Relaxed structures: SrSnSeTe

One point defect at a time was put into SrSnSeTe: Sn-on-Sr antisite; Sn-on-Te antisite. The perfect cell has 32 atoms. Its lattice was held, and the atoms relaxed.

SrSnSeTe (Pmm2), relaxed in r2SCAN:
{"group": "Pmm2", "cell": {"a": 4.47, "b": 6.323, "c": 4.767}, "sites": [["Se", "1a", 0, 0, 0.0524], ["Sn", "1c", 0.5, 0, 0.4226], ["Sr", "1b", 0, 0.5, 0.0005], ["Te", "1d", 0.5, 0.5, 0.4973]]}

SrSnSeTe (Pmm2), relaxed in PBEsol:
{"group": "Pmm2", "cell": {"a": 4.43, "b": 6.242, "c": 4.637}, "sites": [["Se", "1a", 0, 0, 0.039], ["Sn", "1c", 0.5, 0, 0.4273], ["Sr", "1b", 0, 0.5, 0.0046], ["Te", "1d", 0.5, 0.5, 0.502]]}

SrSnSeTe (Pmm2), relaxed in r2SCAN+rVV10:
{"group": "Pmm2", "cell": {"a": 4.448, "b": 6.29, "c": 4.713}, "sites": [["Se", "1b", 0, 0.5, 0.0479], ["Sn", "1d", 0.5, 0.5, 0.4255], ["Sr", "1a", 0, 0, 0.0011], ["Te", "1c", 0.5, 0, 0.4984]]}

A neutral Sn-on-Sr antisite in SrSnSeTe (Pmm2), 32-atom cell, relaxed in r2SCAN:
{"group": "Fmm2", "cell": {"a": 12.647, "b": 17.882, "c": 19.068}, "sites": [["Se", "8b", 0.25, 0.25, 0.0129], ["Se", "8b", 0.25, 0.25, 0.2634], ["Se", "8d", 0.2466, 0, 0.0123], ["Se", "8d", 0.25, 0, 0.7636], ["Sn", "4a", 0, 0, 0.0006], ["Sn", "16e", 0.249, 0.1247, 0.105], ["Sn", "16e", 0.2494, 0.1245, 0.8563], ["Sr", "4a", 0, 0, 0.2505], ["Sr", "4a", 0, 0, 0.4996], ["Sr", "4a", 0, 0, 0.75], ["Sr", "8c", 0, 0.249, 0.0002], ["Sr", "8c", 0, 0.2497, 0.7501], ["Te", "8c", 0, 0.1221, 0.8765], ["Te", "8c", 0, 0.1224, 0.1226], ["Te", "8c", 0, 0.1249, 0.6237], ["Te", "8c", 0, 0.1255, 0.3745]]}

A neutral Sn-on-Sr antisite in SrSnSeTe (Pmm2), 32-atom cell, relaxed in PBEsol:
{"group": "Fmm2", "cell": {"a": 12.484, "b": 17.721, "c": 18.546}, "sites": [["Se", "8b", 0.25, 0.25, 0.2402], ["Se", "8b", 0.25, 0.25, 0.4905], ["Se", "8d", 0.2464, 0, 0.9908], ["Se", "8d", 0.25, 0, 0.2398], ["Sn", "4a", 0, 0, 0.9988], ["Sn", "16e", 0.2492, 0.1249, 0.8936], ["Sn", "16e", 0.2495, 0.1246, 0.1426], ["Sr", "4a", 0, 0, 0.249], ["Sr", "4a", 0, 0, 0.4993], ["Sr", "4a", 0, 0, 0.7486], ["Sr", "8c", 0, 0.2492, 0.9987], ["Sr", "8c", 0, 0.2497, 0.2489], ["Te", "8c", 0, 0.122, 0.1221], ["Te", "8c", 0, 0.1224, 0.8762], ["Te", "8c", 0, 0.1248, 0.3751], ["Te", "8c", 0, 0.1254, 0.6243]]}

A neutral Sn-on-Sr antisite in SrSnSeTe (Pmm2), 32-atom cell, relaxed in r2SCAN+rVV10:
{"group": "Fmm2", "cell": {"a": 12.579, "b": 17.79, "c": 18.851}, "sites": [["Se", "8b", 0.25, 0.25, 0.2378], ["Se", "8b", 0.25, 0.25, 0.4882], ["Se", "8d", 0.2467, 0, 0.9887], ["Se", "8d", 0.25, 0, 0.2376], ["Sn", "4a", 0, 0, 0.9994], ["Sn", "16e", 0.2491, 0.1247, 0.8942], ["Sn", "16e", 0.2494, 0.1246, 0.143], ["Sr", "4a", 0, 0, 0.2499], ["Sr", "4a", 0, 0, 0.5002], ["Sr", "4a", 0, 0, 0.7494], ["Sr", "8c", 0, 0.249, 0.9996], ["Sr", "8c", 0, 0.2497, 0.2497], ["Te", "8c", 0, 0.1221, 0.1232], ["Te", "8c", 0, 0.1224, 0.8771], ["Te", "8c", 0, 0.1249, 0.376], ["Te", "8c", 0, 0.1255, 0.6252]]}

A neutral Sn-on-Te antisite in SrSnSeTe (Pmm2), 32-atom cell, spin-polarized, relaxed in r2SCAN:
{"group": "Fmm2", "cell": {"a": 12.647, "b": 17.882, "c": 19.068}, "sites": [["Se", "16e", 0.2495, 0.127, 0.6356], ["Se", "16e", 0.2499, 0.1262, 0.3892], ["Sn", "4a", 0, 0, 0.2534], ["Sn", "8b", 0.25, 0.25, 0.2298], ["Sn", "8b", 0.25, 0.25, 0.4822], ["Sn", "8d", 0.2399, 0, 0.224], ["Sn", "8d", 0.2498, 0, 0.9802], ["Sr", "8c", 0, 0.1229, 0.1221], ["Sr", "8c", 0, 0.1246, 0.3815], ["Sr", "8c", 0, 0.1265, 0.8741], ["Sr", "8c", 0, 0.1271, 0.627], ["Te", "4a", 0, 0, 0.5049], ["Te", "4a", 0, 0, 0.7489], ["Te", "4a", 0, 0, 0.9955], ["Te", "8c", 0, 0.2449, 0.2503], ["Te", "8c", 0, 0.2489, 0.0007]]}

A neutral Sn-on-Te antisite in SrSnSeTe (Pmm2), 32-atom cell, spin-polarized, relaxed in PBEsol:
{"group": "Fmm2", "cell": {"a": 12.484, "b": 17.721, "c": 18.546}, "sites": [["Se", "16e", 0.2494, 0.1273, 0.3678], ["Se", "16e", 0.2498, 0.1265, 0.6141], ["Sn", "4a", 0, 0, 0.7451], ["Sn", "8b", 0.25, 0.25, 0.0163], ["Sn", "8b", 0.25, 0.25, 0.2688], ["Sn", "8d", 0.2408, 0, 0.775], ["Sn", "8d", 0.2499, 0, 0.5192], ["Sr", "8c", 0, 0.1224, 0.8767], ["Sr", "8c", 0, 0.1247, 0.6172], ["Sr", "8c", 0, 0.1265, 0.1253], ["Sr", "8c", 0, 0.1276, 0.372], ["Te", "4a", 0, 0, 0.0039], ["Te", "4a", 0, 0, 0.2504], ["Te", "4a", 0, 0, 0.4935], ["Te", "8c", 0, 0.2443, 0.7485], ["Te", "8c", 0, 0.2484, 0.998]]}

A neutral Sn-on-Te antisite in SrSnSeTe (Pmm2), 32-atom cell, spin-polarized, relaxed in r2SCAN+rVV10:
{"group": "Fmm2", "cell": {"a": 12.579, "b": 17.79, "c": 18.851}, "sites": [["Se", "16e", 0.2495, 0.1271, 0.3655], ["Se", "16e", 0.2499, 0.1262, 0.6121], ["Sn", "4a", 0, 0, 0.7462], ["Sn", "8b", 0.25, 0.25, 0.0172], ["Sn", "8b", 0.25, 0.25, 0.2694], ["Sn", "8d", 0.2403, 0, 0.7753], ["Sn", "8d", 0.2498, 0, 0.0194], ["Sr", "8c", 0, 0.1227, 0.8775], ["Sr", "8c", 0, 0.1245, 0.6183], ["Sr", "8c", 0, 0.1265, 0.1259], ["Sr", "8c", 0, 0.1273, 0.3728], ["Te", "4a", 0, 0, 0.0044], ["Te", "4a", 0, 0, 0.2508], ["Te", "4a", 0, 0, 0.4946], ["Te", "8c", 0, 0.2447, 0.7494], ["Te", "8c", 0, 0.2487, 0.9989]]}
